Orthorhombic In4PAs2Sb from first principles

This crystal was modelled from Al4PAs2Sb (Pmm2; itself made from In2PAs by substitution) by replacing Al by In, then rearranging the As and Sb atoms into a pattern of space group Aem2.

The geometry is from PBE (420 eV cutoff) under symmetry constraints. Values from the machine-learned potential PET-OMat-S+D3(BJ) follow a separate relaxation.

Computing times, on virtual CPUs of a shared Intel Xeon (Granite Rapids) server
Method | k-points | One run
PBE | 3×3×3 | 3.8 min on 1 CPU
r2SCAN | 3×3×3 | 56 s on 2 CPUs
PET-OMat-S+D3(BJ) | n/a | under 1 s on 1 CPU
One run is the wall time to compute the 16-atom cell from scratch, at fixed geometry with those k-points, plus any analysis of its bands, orbitals and charges, which differs between methods.

The formation energy's elemental references include orthorhombic P.

{"space_group": "Aem2 (No. 39)", "abc_angstrom": [8.837, 8.825, 12.474], "angles": [90, 90, 90], "sites": [["In", "8d", 0.2433, 0.0107, 0.1313], ["In", "4c", 0.0092, 0.25, 0.865], ["In", "4c", 0.5123, 0.25, 0.3727], ["P", "4a", 0, 0, 0.2503], ["As", "4c", 0.2449, 0.25, 0], ["Sb", "4c", 0.2479, 0.25, 0.4999], ["As", "4b", 0.5, 0, 0.2496]]}

At 0 K, PET-OMat-S+D3(BJ) finds no imaginary vibration at the zone centre. In PBE another ordering, of space group Pmm2, lies 4 meV/atom lower.

Formation energy (eV/atom): PBE gives −0.186, PET-OMat-S+D3(BJ) gives −0.120
Volume per atom (Å³): PBE gives 30.40, PET-OMat-S+D3(BJ) gives 29.31
Bulk modulus (GPa): PET-OMat-S+D3(BJ) gives 51

It has no band gap in PBE.